Sr2BiI (P4/mmm)

This crystal was built from Ca2BiI (R-3m) by rearranging the I and Bi atoms into a pattern of space group P2/m, then replacing Ca by Sr.

How was it computed?
Structure relaxed by PBEsol in the program VASP. Relaxed separately: the machine-learned potential PET-OMat-S and r2SCAN (VASP).

Computing times, on virtual CPUs of a shared AMD EPYC server
Method | k-points | One run
PBEsol (VASP) | 8×8×6 | 98 s on 1 CPU
r2SCAN (VASP) | 8×8×6 | 3.4 min on 2 CPUs
TM (VASP) | 8×8×6 | 1.9 min on 4 CPUs
HSE06 (VASP) | 8×8×6 | 8 min on 16 CPUs
PET-OMat-S | n/a | under 1 s on 1 CPU
One run is the wall time to compute the 4-atom cell from scratch, at fixed geometry with those k-points, plus any analysis of its bands, orbitals and charges, which differs between methods. HSE06 (VASP) takes its exact exchange from every second k-point along each axis.

The formation energy's elemental references include the I2 molecule.

Where are the atoms?
The crystal is tetragonal (P4/mmm). Its primitive cell in JSON:
{"lattice_angstrom": [[4.7884, 0.0, 0.0], [0.0, 2.764, 3.9101], [0.0, -5.3965, 3.8147]], "species": ["Sr", "Sr", "I", "Bi"], "fractional": [[0.0, 0.0, 0.5], [0.5, 0.5, 0.0], [0.5, 0.5, 0.5], [0.0, 0.0, 0.0]]}

What is known of its stability?
At 0 K, PBEsol finds no imaginary vibration at the zone centre.

What does the calculation predict?
Property | PBEsol | PET-OMat-S | r2SCAN
Formation energy (eV/atom) | −1.282 | −1.210 | −1.476
Volume per atom (Å³) | 37.88 | 40.22 | 39.73
Bulk modulus (GPa) | 28 | 25 | 28
Shear modulus (GPa) | 15 | 14 | 17
Debye temperature from elasticity (K) | 164 | 155 | 174
Highest TO phonon at Γ (cm⁻¹) | 129 | 118 | 130

It has no band gap in PBEsol.